Relaxed structures: In5AlPSb5

A uniaxial stress strained In5AlPSb5 along [100]. Positive strain is tensile. Indices refer to the conventional cell of the ordered crystal (Cm). The atoms and the rest of the lattice relaxed, so that the only stress is the imposed one.

In5AlPSb5 (Cm), relaxed in PBE (CP2K):
{"group": "Cm", "cell": {"a": 19.901, "b": 4.578, "c": 9.16, "beta": 103.3}, "sites": [["Al", "2a", 0.4968, 0.5, 0.0014], ["In", "2a", 0.003, 0, 0.4971], ["In", "2a", 0.163, 0.5, 0.8396], ["In", "2a", 0.1776, 0.5, 0.333], ["In", "2a", 0.3291, 0, 0.65], ["In", "2a", 0.3297, 0, 0.1786], ["P", "2a", 0.2515, 0, 0.3729], ["Sb", "2a", 0.0757, 0.5, 0.0465], ["Sb", "2a", 0.0891, 0.5, 0.538], ["Sb", "2a", 0.249, 0, 0.8767], ["Sb", "2a", 0.4166, 0.5, 0.2034], ["Sb", "2a", 0.4187, 0.5, 0.7126]]}

In5AlPSb5 (Cm), -1% uniaxial strain along [100], relaxed in LDA (VASP):
{"group": "Cm", "cell": {"a": 19.178, "b": 4.477, "c": 8.948, "beta": 103.33}, "sites": [["Al", "2a", 0.497, 0.5, 0.0009], ["In", "2a", 0.0031, 0, 0.4966], ["In", "2a", 0.1632, 0.5, 0.8395], ["In", "2a", 0.178, 0.5, 0.3337], ["In", "2a", 0.329, 0, 0.6494], ["In", "2a", 0.3293, 0, 0.1789], ["P", "2a", 0.2509, 0, 0.3733], ["Sb", "2a", 0.0767, 0.5, 0.0481], ["Sb", "2a", 0.0891, 0.5, 0.5382], ["Sb", "2a", 0.2494, 0, 0.8765], ["Sb", "2a", 0.4159, 0.5, 0.2042], ["Sb", "2a", 0.4183, 0.5, 0.7108]]}

In5AlPSb5 (Cm), -1% uniaxial strain along [100], relaxed in PBE (CP2K):
{"group": "Cm", "cell": {"a": 19.702, "b": 4.596, "c": 9.187, "beta": 103.33}, "sites": [["Al", "2a", 0.4968, 0.5, 0.0012], ["In", "2a", 0.0031, 0, 0.4971], ["In", "2a", 0.1631, 0.5, 0.8396], ["In", "2a", 0.1777, 0.5, 0.3329], ["In", "2a", 0.3291, 0, 0.6496], ["In", "2a", 0.3297, 0, 0.1787], ["P", "2a", 0.2514, 0, 0.3729], ["Sb", "2a", 0.0756, 0.5, 0.0466], ["Sb", "2a", 0.0892, 0.5, 0.5384], ["Sb", "2a", 0.2491, 0, 0.8768], ["Sb", "2a", 0.4166, 0.5, 0.2035], ["Sb", "2a", 0.4187, 0.5, 0.7127]]}

In5AlPSb5 (Cm), +1% uniaxial strain along [100], relaxed in LDA (VASP):
{"group": "Cm", "cell": {"a": 19.565, "b": 4.442, "c": 8.893, "beta": 103.31}, "sites": [["Al", "2a", 0.0029, 0, 0.9985], ["In", "2a", 0.1707, 0.5, 0.8212], ["In", "2a", 0.1709, 0.5, 0.3498], ["In", "2a", 0.322, 0, 0.6659], ["In", "2a", 0.337, 0, 0.1606], ["In", "2a", 0.4972, 0.5, 0.5033], ["P", "2a", 0.2487, 0.5, 0.6268], ["Sb", "2a", 0.0816, 0, 0.2893], ["Sb", "2a", 0.0841, 0, 0.7962], ["Sb", "2a", 0.2508, 0.5, 0.1238], ["Sb", "2a", 0.411, 0, 0.4627], ["Sb", "2a", 0.423, 0, 0.9519]]}

In5AlPSb5 (Cm), +1% uniaxial strain along [100], relaxed in PBE (CP2K):
{"group": "Cm", "cell": {"a": 20.1, "b": 4.562, "c": 9.133, "beta": 103.32}, "sites": [["Al", "2a", 0.0031, 0, 0.9985], ["In", "2a", 0.1703, 0.5, 0.8213], ["In", "2a", 0.1709, 0.5, 0.3495], ["In", "2a", 0.3224, 0, 0.6668], ["In", "2a", 0.3371, 0, 0.1603], ["In", "2a", 0.497, 0.5, 0.5028], ["P", "2a", 0.2484, 0.5, 0.6272], ["Sb", "2a", 0.0813, 0, 0.2875], ["Sb", "2a", "1/12", 0, 0.7967], ["Sb", "2a", 0.2511, 0.5, 0.1234], ["Sb", "2a", 0.411, 0, 0.4624], ["Sb", "2a", 0.4242, 0, 0.9535]]}

In5AlPSb5 (Cm), +2% uniaxial strain along [100], relaxed in LDA (VASP):
{"group": "Cm", "cell": {"a": 19.759, "b": 4.427, "c": 8.865, "beta": 103.34}, "sites": [["Al", "2a", 0.4972, 0.5, 0.0018], ["In", "2a", 0.0027, 0, 0.4969], ["In", "2a", 0.1629, 0.5, 0.8395], ["In", "2a", 0.178, 0.5, 0.3342], ["In", "2a", 0.3291, 0, 0.6507], ["In", "2a", 0.3293, 0, 0.1788], ["P", "2a", 0.2514, 0, 0.3731], ["Sb", "2a", 0.0771, 0.5, 0.048], ["Sb", "2a", 0.0889, 0.5, 0.5368], ["Sb", "2a", 0.2491, 0, 0.876], ["Sb", "2a", 0.416, 0.5, 0.2036], ["Sb", "2a", 0.4184, 0.5, 0.7106]]}

In5AlPSb5 (Cm), +2% uniaxial strain along [100], relaxed in PBE (CP2K):
{"group": "Cm", "cell": {"a": 20.299, "b": 4.547, "c": 9.107, "beta": 103.36}, "sites": [["Al", "2a", 0.4969, 0.5, 0.0015], ["In", "2a", 0.0029, 0, 0.4972], ["In", "2a", 0.1628, 0.5, 0.84], ["In", "2a", 0.1776, 0.5, 0.3335], ["In", "2a", 0.3292, 0, 0.6509], ["In", "2a", 0.3298, 0, 0.1788], ["P", "2a", 0.2517, 0, 0.3727], ["Sb", "2a", 0.0758, 0.5, 0.0465], ["Sb", "2a", 0.089, 0.5, 0.5374], ["Sb", "2a", 0.2488, 0, 0.8765], ["Sb", "2a", 0.4167, 0.5, 0.2029], ["Sb", "2a", 0.4188, 0.5, 0.7121]]}

In5AlPSb5 (Cm), +2% uniaxial strain along [100], other dimensions held, relaxed in LDA (VASP):
{"group": "Cm", "cell": {"a": 19.759, "b": 4.458, "c": 8.93, "beta": 103.56}, "sites": [["Al", "2a", 0.0029, 0, 0.9982], ["In", "2a", 0.1707, 0.5, 0.8209], ["In", "2a", 0.1709, 0.5, 0.3492], ["In", "2a", 0.3222, 0, 0.6655], ["In", "2a", 0.3369, 0, 0.1607], ["In", "2a", 0.4973, 0.5, 0.503], ["P", "2a", 0.2486, 0.5, 0.6269], ["Sb", "2a", 0.0816, 0, 0.2896], ["Sb", "2a", 0.0841, 0, 0.7964], ["Sb", "2a", 0.2509, 0.5, 0.124], ["Sb", "2a", 0.4112, 0, 0.463], ["Sb", "2a", 0.4228, 0, 0.9527]]}

In5AlPSb5 (Cm), +2% uniaxial strain along [100], other dimensions held, relaxed in PBE (CP2K):
{"group": "Cm", "cell": {"a": 20.299, "b": 4.578, "c": 9.17, "beta": 103.56}, "sites": [["Al", "2a", 0.4968, 0.5, 0.0016], ["In", "2a", 0.0029, 0, 0.4973], ["In", "2a", 0.163, 0.5, 0.8399], ["In", "2a", 0.1774, 0.5, 0.3336], ["In", "2a", 0.3292, 0, 0.651], ["In", "2a", 0.3298, 0, 0.179], ["P", "2a", 0.2517, 0, 0.3727], ["Sb", "2a", 0.0759, 0.5, 0.0459], ["Sb", "2a", 0.0889, 0.5, 0.5376], ["Sb", "2a", 0.2489, 0, 0.8764], ["Sb", "2a", 0.4167, 0.5, 0.2029], ["Sb", "2a", 0.4188, 0.5, 0.712]]}
